Cs4Rb2Mn2O7 (P21/c)

The starting structure is that of Cs6Cr2O7 (P21/c), with Cr replaced by Mn, and the Cs on one of its sites replaced by Rb.

Method
VASP relaxed the atoms and the lattice in PBE+U, with PBE PAW potentials (O, Mn_pv, Rb_sv, Cs_sv), a 520 eV cutoff, Gaussian smearing of 0.05 eV, U = 3.9 eV on Mn d and 4×2×2 k-points along the computed cell's own vectors. r2SCAN was run once at that geometry, with no U, from the same starting spins. The spins are collinear and spin–orbit coupling is left out, so no moment has an orbital part. An atom's moment is the part within a sphere round it, so the atoms' moments needn't add up to the cell's. In a test, such moments on V to Ni lay typically 0.2 to 0.4 μB from measured ordered moments. In a test, a search of spin orders like the one below ended with antiparallel spins for three in four known antiferromagnets, and with parallel ones for seven in eight ferromagnets.

Computing times, on virtual CPUs of a shared Intel Xeon server
Method | k-points | Work | Runs | Total CPU time
PBE+U (VASP) | 4×2×2 | 1 cell of 30 atoms, relaxed | 8 | 10 h
r2SCAN (VASP) | 4×2×2 | 1 cell of 30 atoms, fixed geometry | 1 | 2.3 h
A total includes any relaxation, mostly from another method's geometry, and further runs for band edges, spin states, other properties or references, whose cells and meshes can differ.

In a metal, r2SCAN tends to overstate moments. The PBE+U formation energy is against the pure elements, each relaxed by the same method but with no U on Mn. It includes the fitted corrections of Wang et al. (2021) that the Materials Project uses: −0.687 eV for each O and −1.668 eV for each Mn. In a test on known compounds, such values lay typically 0.05 eV per atom from measured enthalpies, and over 0.18 in one case of ten. It doesn't show whether the crystal is stable against other compounds.

Structure
The crystal is monoclinic, P21/c (No. 14), with a = 7.204 Å, b = 9.852 Å, c = 12.258 Å, β = 125.0°. These and the sites are of the conventional cell, and the computed one has 30 atoms.

Element | Site | Position | Spin moment in PBE+U (μB) | Spin moment in r2SCAN (μB)
O | 2a | 0, 0, 0 | −0.12 | −0.05
O | 4e | 0.7529, 0.4033, 0.2138 | −0.06 | 0.02
O | 4e | 0.0001, 0.2166, 0.4314 | −0.05 | 0.03
O | 4e | 0.5683, 0.3483, 0.3772 | −0.06 | 0.03
Mn | 4e | 0.1834, 0.8626, 0.1259 | 3.12 | 2.79
Rb | 4e | 0.4352, 0.1421, 0.0709 | 0.00 | 0.00
Cs | 4e | 0.0882, 0.2093, 0.2198 | 0.00 | 0.00
Cs | 4e | 0.2996, 0.5261, 0.0518 | 0.00 | 0.00

Results
Property | Method and value
Net spin moment of the 30-atom cell | PBE+U gives 12.00 μB, r2SCAN gives 12.01 μB
Formation energy | PBE+U gives −1.695 eV/atom
Volume | PBE+U gives 23.75 Å³ per atom

In PBE+U the state given has parallel spins, and no gap or one of under 0.1 eV. Its spins started with sizes of 5 μB on Mn. The crystal was first relaxed from a start with parallel spins, and two other patterns of signs were then tried at that geometry. The first state is the one given. The nearest other had antiparallel spins that cancel, and lay within 1 meV per atom of Mn of it, above or below. So small a difference leaves the true order open. The relaxation kept the symmetry of the atoms and their starting spins. Any distortions of under 0.02 Å were then averaged out.